Relaxed structures: CdZn2S2Se

Films of CdZn2S2Se with (100) faces were cut to different thicknesses. Each has the bulk's composition, and bare surfaces. Indices refer to the conventional cell of the ordered crystal (Imm2). On the tetragonal axes of the simpler crystal in which S and Se aren't told apart, (100) is of the type {100}. The in-plane lattice was held at the bulk's, and all atoms relaxed.

CdZn2S2Se (Imm2), relaxed in PBEsol (VASP):
{"group": "Imm2", "cell": {"a": 3.928, "b": 3.958, "c": 16.973}, "sites": [["Cd", "2b", 0, 0.5, 0.6727], ["S", "2a", 0, 0, 0.4135], ["S", "2a", 0, 0, 0.7639], ["Se", "2a", 0, 0, 0.0721], ["Zn", "2b", 0, 0.5, 0.3388], ["Zn", "2b", 0, 0.5, 0.989]]}

The (100) surface of CdZn2S2Se (Imm2), 3.9 Å film, relaxed in PBEsol (VASP):
12
Lattice="16.9731 0 0 0 3.958 0 0 0 14.9643" pbc="T T F"
Se 9.693 0 5.498
Zn 8.68 1.979 6.379
S 3.895 0 6.502
S 15.488 0 7.111
Zn 5.96 0 7.357
Cd 11.445 0 7.362
Cd 2.958 1.979 7.602
Zn 14.447 1.979 7.607
S 7.002 1.979 7.853
S 12.382 1.979 8.463
Zn 0.194 0 8.586
Se 1.207 1.979 9.466

The (100) surface of CdZn2S2Se (Imm2), 5.9 Å film, relaxed in PBEsol (VASP):
18
Lattice="16.9731 0 0 0 3.958 0 0 0 16.9285" pbc="T T F"
Se 9.707 0 6.199
S 4.498 0 6.411
S 15.424 0 6.453
Cd 3.14 1.979 6.84
Zn 8.584 1.979 6.89
Zn 14.398 1.979 6.94
Zn 5.595 0 8.464
Cd 11.075 0 8.464
Zn 16.6 0 8.464
Se 1.101 1.979 8.464
S 6.926 1.979 8.464
S 12.686 1.979 8.464
Zn 8.584 1.979 10.038
Zn 14.398 1.979 9.988
Cd 3.14 1.979 10.088
S 4.498 0 10.518
S 15.424 0 10.476
Se 9.707 0 10.729

The (100) surface of CdZn2S2Se (Imm2), 7.9 Å film, relaxed in PBEsol (VASP):
24
Lattice="16.9731 0 0 0 3.958 0 0 0 18.8928" pbc="T T F"
Se 9.612 0 6.232
S 4.645 0 6.379
S 15.34 0 6.374
Cd 3.31 1.979 6.899
Zn 14.396 1.979 7.01
Zn 8.581 1.979 7.076
Zn 16.713 0 8.215
Cd 11.17 0 8.315
Se 1.179 1.979 8.338
Zn 5.677 0 8.422
S 12.737 1.979 8.569
S 6.964 1.979 8.669
S 15.451 0 10.224
S 4.25 0 10.323
Zn 14.164 1.979 10.471
Se 9.666 0 10.555
Cd 2.683 1.979 10.577
Zn 8.227 1.979 10.677
Zn 0.094 0 11.817
Zn 5.91 0 11.883
Cd 11.796 0 11.994
S 6.854 1.979 12.518
S 13.132 1.979 12.514
Se 1.125 1.979 12.661
